Relaxed structures: Na3Bi

Films of Na3Bi with (0001) faces were cut to different thicknesses. Each has the bulk's composition, and bare surfaces. The in-plane lattice was held at the bulk's, and all atoms relaxed.

The (0001) surface of Na3Bi (P63/mmc), 4.8 Å film, relaxed in PBEsol (Quantum ESPRESSO):
4
Lattice="5.4097 0 0 -2.7049 4.685 0 0 0 16.2263" pbc="T T F"
Na 0 3.123 6.574
Na 0 0 8.113
Bi 2.705 1.562 8.113
Na 0 3.123 9.653

The (0001) surface of Na3Bi (P63/mmc), 9.6 Å film, relaxed in PBEsol (Quantum ESPRESSO):
8
Lattice="5.4097 0 0 -2.7049 4.685 0 0 0 21.0402" pbc="T T F"
Na 0 3.123 6.654
Bi 2.705 1.562 8.018
Na 0 0 8.241
Na 0 3.123 9.81
Na 2.705 1.562 11.23
Na 0 0 12.8
Bi 0 3.123 13.023
Na 2.705 1.562 14.386

The (0001) surface of Na3Bi (P63/mmc), 14.4 Å film, relaxed in PBEsol (Quantum ESPRESSO):
12
Lattice="5.4097 0 0 -2.7049 4.685 0 0 0 25.8541" pbc="T T F"
Na 0 3.123 6.642
Bi 2.705 1.562 8.042
Na 0 0 8.267
Na 0 3.123 9.771
Na 2.705 1.562 11.296
Na 0 0 12.927
Bi 0 3.123 12.927
Na 2.705 1.562 14.558
Na 0 3.123 16.083
Na 0 0 17.588
Bi 2.705 1.562 17.812
Na 0 3.123 19.212

The (0001) surface of Na3Bi (P63/mmc), 19.3 Å film, relaxed in PBEsol (Quantum ESPRESSO):
16
Lattice="5.4097 0 0 -2.7049 4.685 0 0 0 30.6679" pbc="T T F"
Na 0 3.123 6.637
Bi 2.705 1.562 8.034
Na 0 0 8.245
Na 0 3.123 9.775
Na 2.705 1.562 11.277
Na 0 0 12.931
Bi 0 3.123 12.942
Na 2.705 1.562 14.525
Na 0 3.123 16.143
Na 0 0 17.737
Bi 2.705 1.562 17.726
Na 0 3.123 19.391
Na 2.705 1.562 20.893
Na 0 0 22.423
Bi 0 3.123 22.634
Na 2.705 1.562 24.031
